Relaxed structures: PdSi

Films of PdSi with (001) faces were cut to different thicknesses. Each has the bulk's composition, and bare surfaces. The in-plane lattice was held at the bulk's, and all atoms relaxed.

The (001) surface of PdSi (Pnma), 9.2 Å film, relaxed in PBEsol (VASP):
12
Lattice="5.5452 0 0 0 3.4521 0 0 0 21.2672" pbc="T T F"
Si 4.521 2.589 6.632
Pd 2.862 0.863 7.312
Pd 0.023 0.863 7.978
Si 1.754 2.589 8.592
Si 3.773 0.863 9.562
Pd 5.524 2.589 10.313
Pd 2.751 2.589 10.954
Si 1 0.863 11.705
Si 4.527 2.589 12.676
Pd 2.795 0.863 13.29
Pd 0.09 0.863 13.955
Si 1.748 2.589 14.635
